Relaxed structures: Cs3ReO4

In Cs3ReO4, one Re atom in 4 was replaced by Cr, Tc or Ru. All runs used one cell of 32 atoms, in which the atoms and the lattice relaxed.

Cs3ReO4 (Imm2), relaxed in HSE06:
{"group": "Imm2", "cell": {"a": 6.653, "b": 9.522, "c": 6.44}, "sites": [["Cs", "2a", 0, 0, 0.0003], ["Cs", "4d", 0, 0.2449, 0.4872], ["O", "4c", 0.2441, 0, 0.3767], ["O", "4d", 0, 0.3162, 0.0393], ["Re", "2b", 0, 0.5, 0.9667]]}

Cs3ReO4 (Imm2), relaxed in r2SCAN:
{"group": "Imm2", "cell": {"a": 6.553, "b": 9.531, "c": 6.364}, "sites": [["Cs", "2a", 0, 0, 0.0086], ["Cs", "4d", 0, 0.2478, 0.5087], ["O", "4c", 0.2397, 0, 0.6235], ["O", "4d", 0, 0.3144, 0.9611], ["Re", "2b", 0, 0.5, 0.0313]]}

Cr substituting for Re in Cs3ReO4 (Imm2), 1 in 4, spin-polarized, relaxed in HSE06:
{"group": "Fmm2", "cell": {"a": 13.133, "b": 18.903, "c": 13.058}, "sites": [["Cr", "4a", 0, 0, 0.0259], ["Cs", "8c", 0, 0.1191, 0.2533], ["Cs", "8c", 0, 0.1319, 0.7475], ["Cs", "8c", 0, 0.2471, 0.492], ["Cs", "8d", 0.2404, 0, 0.7544], ["Cs", "16e", 0.2378, 0.1184, 0.0107], ["O", "8c", 0, 0.0761, 0.9581], ["O", "8c", 0, 0.0923, 0.4792], ["O", "8d", 0.1062, 0, 0.1006], ["O", "8d", 0.1304, 0, 0.5589], ["O", "16e", 0.1205, 0.2459, 0.3091], ["O", "16e", 0.2435, 0.1577, 0.7285], ["Re", "4a", 0, 0, 0.5158], ["Re", "8b", 0.25, 0.25, 0.2652]]}

Cr substituting for Re in Cs3ReO4 (Imm2), 1 in 4, spin-polarized, relaxed in PBEsol:
{"group": "Fmm2", "cell": {"a": 12.85, "b": 18.672, "c": 12.823}, "sites": [["Cr", "4a", 0, 0, 0.0255], ["Cs", "8c", 0, 0.1181, 0.2529], ["Cs", "8c", 0, 0.1312, 0.7459], ["Cs", "8c", 0, 0.2486, 0.496], ["Cs", "8d", 0.2393, 0, 0.7578], ["Cs", "16e", 0.2377, 0.1193, 0.0096], ["O", "8c", 0, 0.078, 0.9568], ["O", "8c", 0, 0.0942, 0.4788], ["O", "8d", 0.1093, 0, 0.1014], ["O", "8d", 0.1337, 0, 0.5591], ["O", "16e", 0.1172, 0.2457, 0.3091], ["O", "16e", 0.2432, 0.1558, 0.7281], ["Re", "4a", 0, 0, 0.5149], ["Re", "8b", 0.25, 0.25, 0.2643]]}

Cr substituting for Re in Cs3ReO4 (Imm2), 1 in 4, spin-polarized, relaxed in r2SCAN:
{"group": "Fmm2", "cell": {"a": 12.968, "b": 18.903, "c": 12.887}, "sites": [["Cr", "4a", 0, 0, 0.025], ["Cs", "8c", 0, 0.1189, 0.2519], ["Cs", "8c", 0, 0.1303, 0.7447], ["Cs", "8c", 0, 0.2491, 0.4971], ["Cs", "8d", 0.24, 0, 0.7589], ["Cs", "16e", 0.2389, 0.1198, 0.0083], ["O", "8c", 0, 0.0771, 0.9567], ["O", "8c", 0, 0.0933, 0.4794], ["O", "8d", 0.1085, 0, 0.1004], ["O", "8d", 0.1323, 0, 0.5593], ["O", "16e", 0.1185, 0.2467, 0.3096], ["O", "16e", 0.2448, 0.1567, 0.7291], ["Re", "4a", 0, 0, 0.5147], ["Re", "8b", 0.25, 0.25, 0.2646]]}

Tc substituting for Re in Cs3ReO4 (Imm2), 1 in 4, relaxed in HSE06:
{"group": "Fmm2", "cell": {"a": 13.282, "b": 18.952, "c": 12.957}, "sites": [["Cs", "8c", 0, 0.1239, 0.2544], ["Cs", "8c", 0, 0.1298, 0.7531], ["Cs", "8c", 0, 0.2498, 0.4964], ["Cs", "8d", 0.2445, 0, 0.7521], ["Cs", "16e", 0.2471, 0.1216, 0.008], ["O", "8c", 0, 0.0897, 0.9735], ["O", "8c", 0, 0.0922, 0.4794], ["O", "8d", 0.1237, 0, 0.0758], ["O", "8d", 0.1284, 0, 0.5606], ["O", "16e", 0.1217, 0.2474, 0.3106], ["O", "16e", 0.246, 0.1577, 0.7299], ["Re", "4a", 0, 0, 0.5161], ["Re", "8b", 0.25, 0.25, 0.2663], ["Tc", "4a", 0, 0, 0.0201]]}

Tc substituting for Re in Cs3ReO4 (Imm2), 1 in 4, relaxed in PBEsol:
{"group": "Fmm2", "cell": {"a": 12.963, "b": 18.75, "c": 12.702}, "sites": [["Cs", "8c", 0, 0.1236, 0.2536], ["Cs", "8c", 0, 0.1277, 0.7533], ["Cs", "8c", 0, 0.2499, 0.5015], ["Cs", "8d", 0.2452, 0, 0.756], ["Cs", "16e", 0.2473, 0.123, 0.0065], ["O", "8c", 0, 0.0922, 0.9748], ["O", "8c", 0, 0.094, 0.4788], ["O", "8d", 0.1278, 0, 0.0725], ["O", "8d", 0.1319, 0, 0.5606], ["O", "16e", 0.1182, 0.2482, 0.3108], ["O", "16e", 0.2472, 0.1559, 0.7295], ["Re", "4a", 0, 0, 0.5149], ["Re", "8b", 0.25, 0.25, 0.2653], ["Tc", "4a", 0, 0, 0.018]]}

Tc substituting for Re in Cs3ReO4 (Imm2), 1 in 4, relaxed in r2SCAN:
{"group": "Fmm2", "cell": {"a": 13.086, "b": 18.987, "c": 12.769}, "sites": [["Cs", "8c", 0, 0.1231, 0.2523], ["Cs", "8c", 0, 0.1279, 0.7518], ["Cs", "8c", 0, 0.2499, 0.5019], ["Cs", "8d", 0.2446, 0, 0.7569], ["Cs", "16e", 0.2476, 0.1231, 0.0056], ["O", "8c", 0, 0.0912, 0.9746], ["O", "8c", 0, 0.093, 0.4794], ["O", "8d", 0.1263, 0, 0.074], ["O", "8d", 0.1306, 0, 0.5605], ["O", "16e", 0.1195, 0.248, 0.3109], ["O", "16e", 0.2469, 0.1569, 0.7302], ["Re", "4a", 0, 0, 0.5149], ["Re", "8b", 0.25, 0.25, 0.2653], ["Tc", "4a", 0, 0, 0.0183]]}

Ru substituting for Re in Cs3ReO4 (Imm2), 1 in 4, spin-polarized, relaxed in HSE06:
{"group": "Fmm2", "cell": {"a": 13.278, "b": 18.908, "c": 13.077}, "sites": [["Cs", "8c", 0, 0.1181, 0.254], ["Cs", "8c", 0, 0.1352, 0.7464], ["Cs", "8c", 0, 0.2498, 0.4906], ["Cs", "8d", 0.2385, 0, 0.7534], ["Cs", "16e", 0.2458, 0.1204, 0.0107], ["O", "8c", 0, 0.0855, 0.9613], ["O", "8c", 0, 0.0923, 0.4802], ["O", "8d", 0.1151, 0, 0.099], ["O", "8d", 0.1289, 0, 0.5598], ["O", "16e", 0.122, 0.2428, 0.3091], ["O", "16e", 0.239, 0.158, 0.7286], ["Re", "4a", 0, 0, 0.5167], ["Re", "8b", 0.25, 0.25, 0.2654], ["Ru", "4a", 0, 0, 0.0228]]}

Ru substituting for Re in Cs3ReO4 (Imm2), 1 in 4, spin-polarized, relaxed in PBEsol:
{"group": "Fmm2", "cell": {"a": 12.978, "b": 18.696, "c": 12.764}, "sites": [["Cs", "8c", 0, 0.119, 0.2521], ["Cs", "8c", 0, 0.1321, 0.7485], ["Cs", "8c", 0, 0.2491, 0.9974], ["Cs", "8d", 0.239, 0, 0.7573], ["Cs", "16e", 0.2466, 0.1223, 0.0081], ["O", "8c", 0, 0.09, 0.9667], ["O", "8c", 0, 0.0941, 0.4787], ["O", "8d", 0.1227, 0, 0.0903], ["O", "8d", 0.1321, 0, 0.5598], ["O", "16e", 0.1184, 0.2443, 0.3095], ["O", "16e", 0.2412, 0.1559, 0.7287], ["Re", "4a", 0, 0, 0.5151], ["Re", "8b", 0.25, 0.25, 0.2647], ["Ru", "4a", 0, 0, 0.0218]]}

Ru substituting for Re in Cs3ReO4 (Imm2), 1 in 4, spin-polarized, relaxed in r2SCAN:
{"group": "Fmm2", "cell": {"a": 13.095, "b": 18.927, "c": 12.846}, "sites": [["Cs", "8c", 0, 0.119, 0.2513], ["Cs", "8c", 0, 0.132, 0.7462], ["Cs", "8c", 0, 0.249, 0.9976], ["Cs", "8d", 0.2385, 0, 0.7584], ["Cs", "16e", 0.2468, 0.1224, 0.0073], ["O", "8c", 0, 0.0884, 0.9647], ["O", "8c", 0, 0.0932, 0.4796], ["O", "8d", 0.1206, 0, 0.0927], ["O", "8d", 0.1309, 0, 0.5598], ["O", "16e", 0.1197, 0.2448, 0.3097], ["O", "16e", 0.242, 0.1569, 0.7295], ["Re", "4a", 0, 0, 0.5151], ["Re", "8b", 0.25, 0.25, 0.2648], ["Ru", "4a", 0, 0, 0.0218]]}
